Relaxed structures: LaCuOS

Films of LaCuOS with (100) faces were cut to different thicknesses. Each has the bulk's composition, and bare surfaces. The in-plane lattice was held at the bulk's, and all atoms relaxed.

The (100) surface of LaCuOS (P4/nmm), 4.0 Å film, relaxed in PBE (Quantum ESPRESSO):
8
Lattice="3.9977 0 0 0 8.5482 0 0 0 14.9978" pbc="T T F"
S 1.999 5.294 6.142
O 0 0.527 6.609
Cu 0 4.294 6.708
La 1.999 1.462 7.281
La 0 7.086 7.716
Cu 1.999 4.254 8.29
O 1.999 8.021 8.389
S 0 3.254 8.856

The (100) surface of LaCuOS (P4/nmm), 6.0 Å film, relaxed in PBE (Quantum ESPRESSO):
12
Lattice="3.9977 0 0 0 8.5482 0 0 0 16.9955" pbc="T T F"
S 1.999 5.174 6.304
O 0 0.234 6.451
La 1.999 1.322 6.598
Cu 0 4.327 6.935
S 0 2.597 8.498
Cu 1.999 4.798 8.498
La 0 7.362 8.498
O 1.999 8.503 8.498
Cu 0 4.327 10.06
La 1.999 1.322 10.397
O 0 0.234 10.544
S 1.999 5.174 10.691

The (100) surface of LaCuOS (P4/nmm), 8.0 Å film, relaxed in PBE (Quantum ESPRESSO):
16
Lattice="3.9977 0 0 0 8.5482 0 0 0 18.9933" pbc="T T F"
O 0 0.425 6.405
S 1.999 5.328 6.472
La 1.999 1.504 6.685
Cu 0 4.438 7.007
La 0 7.401 8.258
O 1.999 0.058 8.45
S 0 2.717 8.623
Cu 1.999 4.4 8.632
Cu 0 4.148 10.361
S 1.999 5.832 10.371
O 0 8.491 10.543
La 1.999 1.147 10.735
Cu 1.999 4.11 11.986
La 0 7.044 12.309
S 0 3.221 12.522
O 1.999 8.123 12.588
